Relaxed structures from a DFT study of As on Sn's site in SnO (P4/nmm)

They can include metastable forms and reference structures, such as a clean host or a free molecule. Learned potentials proposed many of the starting structures, and made any amorphous part.

A periodic cell (1 As, 24 O and 23 Sn atoms, charge -3), relaxed in DD-RSH-CAM:
48
Lattice="7.5891 -3.7946 4.7668 3.7946 7.5891 -4.7668 -3.7946 7.5891 4.7668" pbc="T T T"
Sn 6.571 6.818 -1.441
Sn 2.854 6.577 -1.226
Sn 2.869 10.45 -1.246
Sn 2.731 2.813 -1.015
O 10.149 4.664 -0.291
O 0.839 3.131 -0.209
O 4.837 6.636 -0.183
O 0.896 13.96 -0.214
O 2.89 8.475 -0.136
O 2.919 4.749 -0.002
O 0.967 6.634 -0.041
O 1.09 10.454 -0.01
O 4.713 2.768 0.094
O 6.714 4.511 0.125
O 2.603 1.01 0.357
Sn 4.803 8.512 0.986
Sn 4.826 4.747 1.11
Sn 0.879 4.774 1.055
Sn 8.601 4.755 1.103
Sn 1.045 8.544 1.085
Sn 1.004 12.328 1.065
Sn 4.751 0.976 1.272
As 1.33 0.919 1.751
Sn 2.703 2.706 3.308
Sn 6.684 6.628 3.637
Sn 6.609 10.392 3.612
Sn 6.535 -0.979 3.673
Sn 6.575 2.932 3.682
Sn -1.038 6.72 3.705
Sn 2.741 6.669 3.713
Sn 2.871 10.358 3.748
O 0.97 2.791 4.628
O -0.84 4.765 4.642
O 4.744 6.627 4.648
O 2.944 0.991 4.666
O 6.561 1.109 4.776
O 6.737 4.834 4.8
O 4.79 10.191 4.783
O 4.822 3.016 4.87
O 2.744 4.987 4.928
O 0.797 6.789 4.885
O 6.674 8.357 4.871
O 2.805 8.473 4.929
O 4.915 -0.888 5.034
Sn 4.743 1.036 5.903
Sn 0.913 4.733 5.904
Sn 4.66 4.808 5.89
Sn 4.797 8.434 5.932

A periodic cell (1 As, 24 O and 23 Sn atoms, charge -2, net moment 1 μB), relaxed in DD-RSH-CAM:
48
Lattice="7.5891 -3.7946 4.7668 3.7946 7.5891 -4.7668 -3.7946 7.5891 4.7668" pbc="T T T"
Sn 2.86 6.594 -1.19
Sn 6.711 6.671 -1.163
Sn 2.854 10.444 -1.234
Sn 2.762 2.83 -1.011
O 0.896 13.963 -0.26
O 0.888 3.093 -0.156
O 10.184 4.715 -0.203
O 4.828 6.675 -0.107
O 2.858 8.499 -0.116
O 6.681 4.705 -0.047
O 2.945 4.752 0.011
O 0.956 6.61 -0.02
O 1.041 10.481 -0.044
O 4.786 2.783 0.096
O 8.501 6.702 0.095
O 2.665 0.958 0.387
Sn 4.765 8.544 1.035
Sn 0.963 12.351 1.041
Sn 8.564 4.733 1.096
Sn 0.883 4.761 1.083
Sn 4.8 4.75 1.127
Sn 1.008 8.556 1.081
Sn 4.811 0.948 1.258
As 1.439 0.815 1.758
Sn 2.705 2.693 3.357
Sn 6.654 6.641 3.609
Sn 6.602 10.444 3.622
Sn 6.61 -0.979 3.662
Sn 6.597 2.893 3.676
Sn 2.767 6.631 3.69
Sn -1.021 6.701 3.679
Sn 2.851 10.374 3.689
O 0.952 2.809 4.645
O -0.851 4.757 4.631
O 2.908 1.013 4.723
O 4.751 6.602 4.662
O 6.558 1.017 4.777
O 6.728 4.816 4.763
O 6.606 8.434 4.809
O 4.712 10.306 4.828
O 4.828 2.969 4.851
O 2.754 4.946 4.927
O 0.837 6.76 4.857
O 2.847 8.461 4.856
Sn 4.73 1.049 5.897
Sn 0.906 4.753 5.88
Sn 4.68 4.79 5.874
Sn 4.772 8.459 5.91

A periodic cell (24 O and 24 Sn atoms), relaxed in DD-RSH-CAM:
48
Lattice="7.5891 -3.7946 4.7668 3.7946 7.5891 -4.7668 -3.7946 7.5891 4.7668" pbc="T T T"
Sn 2.845 2.849 -1.115
Sn 2.852 6.635 -1.115
Sn 6.651 6.635 -1.118
Sn 2.852 10.429 -1.116
O 2.839 0.962 0.002
O 0.94 2.862 0.004
O 4.746 2.852 -0.002
O 2.85 4.745 0.014
O 6.657 4.729 0
O 0.948 6.64 -0.003
O 4.764 6.633 0.002
O 8.543 6.636 0.014
O 2.858 8.522 0.004
O 0.965 10.425 0.005
O 4.746 10.431 0.01
Sn 0.951 0.955 1.126
Sn 4.744 0.958 1.124
Sn 4.755 4.744 1.124
Sn 8.547 4.739 1.12
Sn 0.948 4.75 1.124
Sn 0.955 8.536 1.123
Sn 4.755 8.536 1.124
Sn 0.96 12.331 1.125
Sn 6.636 -0.946 3.649
Sn 2.843 2.852 3.65
Sn -0.951 6.643 3.648
Sn 2.849 10.429 3.647
Sn 6.648 10.429 3.648
Sn 6.637 2.85 3.65
Sn 2.838 6.645 3.651
Sn 6.648 6.638 3.652
O 6.648 -2.848 4.765
O 2.857 0.952 4.765
O 6.626 0.96 4.767
O 4.737 2.863 4.776
O -0.943 4.741 4.762
O 6.643 4.747 4.776
O 2.833 4.757 4.771
O -2.837 6.64 4.778
O 4.744 6.644 4.761
O 0.936 6.654 4.775
O 2.848 8.538 4.777
O 6.658 8.53 4.771
O 4.757 10.425 4.769
Sn 4.744 0.953 5.892
Sn 0.949 4.748 5.893
Sn 4.746 4.75 5.89
Sn 4.752 8.538 5.888
